Relaxed structures: HfZrGe2O8

Biaxial strain was applied to HfZrGe2O8 in the (100) plane. Positive strain is tensile. The atoms and the rest of the lattice relaxed, so that the only stress is the imposed one.

HfZrGe2O8 (I-4m2), relaxed in r2SCAN:
{"group": "I-4m2", "cell": {"a": 6.692, "c": 6.266}, "sites": [["Ge", "2b", 0, 0, 0.5], ["Ge", "2c", 0, 0.5, 0.25], ["Hf", "2a", 0, 0, 0], ["O", "8i", 0, 0.1867, 0.6937], ["O", "8i", 0, 0.3117, 0.0579], ["Zr", "2d", 0, 0.5, 0.75]]}

HfZrGe2O8 (I-4m2), -0.8% biaxial strain in the (100) plane, relaxed in r2SCAN:
{"group": "Imm2", "cell": {"a": 6.638, "b": 6.724, "c": 6.216}, "sites": [["Ge", "2a", 0, 0, 0.5017], ["Ge", "2b", 0, 0.5, 0.2483], ["Hf", "2a", 0, 0, 0.0011], ["O", "4c", 0.1871, 0, 0.3064], ["O", "4c", 0.1886, 0.5, 0.442], ["O", "4d", 0, 0.1869, 0.6941], ["O", "4d", 0, 0.3115, 0.0576], ["Zr", "2b", 0, 0.5, 0.7488]]}

HfZrGe2O8 (I-4m2), -0.8% biaxial strain in the (100) plane, relaxed in PBEsol:
{"group": "Imm2", "cell": {"a": 6.636, "b": 6.723, "c": 6.207}, "sites": [["Ge", "2a", 0, 0, 0.5018], ["Ge", "2b", 0, 0.5, 0.2482], ["Hf", "2a", 0, 0, 0.0011], ["O", "4c", 0.1869, 0, 0.304], ["O", "4c", 0.1882, 0.5, 0.4447], ["O", "4d", 0, 0.1868, 0.6966], ["O", "4d", 0, 0.3119, 0.0547], ["Zr", "2b", 0, 0.5, 0.7489]]}

HfZrGe2O8 (I-4m2), +0.8% biaxial strain in the (100) plane, relaxed in r2SCAN:
{"group": "Imm2", "cell": {"a": 6.66, "b": 6.745, "c": 6.317}, "sites": [["Ge", "2a", 0, 0, 0.5016], ["Ge", "2b", 0, 0.5, 0.2484], ["Hf", "2a", 0, 0, 0.0011], ["O", "4c", 0.1866, 0, 0.3068], ["O", "4c", 0.1882, 0.5, 0.4417], ["O", "4d", 0, 0.1864, 0.6936], ["O", "4d", 0, 0.3119, 0.058], ["Zr", "2b", 0, 0.5, 0.7488]]}

HfZrGe2O8 (I-4m2), +0.8% biaxial strain in the (100) plane, relaxed in PBEsol:
{"group": "Imm2", "cell": {"a": 6.657, "b": 6.743, "c": 6.307}, "sites": [["Ge", "2a", 0, 0, 0.5017], ["Ge", "2b", 0, 0.5, 0.2483], ["Hf", "2a", 0, 0, 0.0011], ["O", "4c", 0.1864, 0, 0.3042], ["O", "4c", 0.1877, 0.5, 0.4445], ["O", "4d", 0, 0.1862, 0.6963], ["O", "4d", 0, 0.3124, 0.055], ["Zr", "2b", 0, 0.5, 0.7488]]}

HfZrGe2O8 (I-4m2), +1.6% biaxial strain in the (100) plane, relaxed in r2SCAN:
{"group": "Imm2", "cell": {"a": 6.628, "b": 6.799, "c": 6.367}, "sites": [["Ge", "2a", 0, 0, 0.5031], ["Ge", "2b", 0, 0.5, 0.2469], ["Hf", "2a", 0, 0, 0.0024], ["O", "4c", 0.1866, 0, 0.3073], ["O", "4c", 0.1882, 0.5, 0.4412], ["O", "4d", 0, 0.1862, 0.6933], ["O", "4d", 0, 0.3121, 0.0583], ["Zr", "2b", 0, 0.5, 0.7475]]}

HfZrGe2O8 (I-4m2), +1.6% biaxial strain in the (100) plane, relaxed in PBEsol:
{"group": "Imm2", "cell": {"a": 6.625, "b": 6.797, "c": 6.357}, "sites": [["Ge", "2a", 0, 0, 0.5032], ["Ge", "2b", 0, 0.5, 0.2468], ["Hf", "2a", 0, 0, 0.0023], ["O", "4c", 0.1863, 0, 0.3047], ["O", "4c", 0.1876, 0.5, 0.444], ["O", "4d", 0, 0.1859, 0.6962], ["O", "4d", 0, 0.3127, 0.0551], ["Zr", "2b", 0, 0.5, 0.7475]]}

HfZrGe2O8 (I-4m2), +1.6% biaxial strain in the (100) plane, other dimensions held, relaxed in r2SCAN:
{"group": "Imm2", "cell": {"a": 6.692, "b": 6.799, "c": 6.367}, "sites": [["Ge", "2a", 0, 0, 0.5019], ["Ge", "2b", 0, 0.5, 0.2481], ["Hf", "2a", 0, 0, 0.0014], ["O", "4c", 0.1862, 0, 0.3069], ["O", "4c", 0.1878, 0.5, 0.4416], ["O", "4d", 0, 0.1859, 0.6935], ["O", "4d", 0, 0.3125, 0.0581], ["Zr", "2b", 0, 0.5, 0.7485]]}

HfZrGe2O8 (I-4m2), +1.6% biaxial strain in the (100) plane, other dimensions held, relaxed in PBEsol:
{"group": "Imm2", "cell": {"a": 6.69, "b": 6.797, "c": 6.357}, "sites": [["Ge", "2a", 0, 0, 0.502], ["Ge", "2b", 0, 0.5, 0.248], ["Hf", "2a", 0, 0, 0.0013], ["O", "4c", 0.186, 0, 0.3042], ["O", "4c", 0.1872, 0.5, 0.4445], ["O", "4d", 0, 0.1856, 0.6963], ["O", "4d", 0, 0.313, 0.055], ["Zr", "2b", 0, 0.5, 0.7486]]}
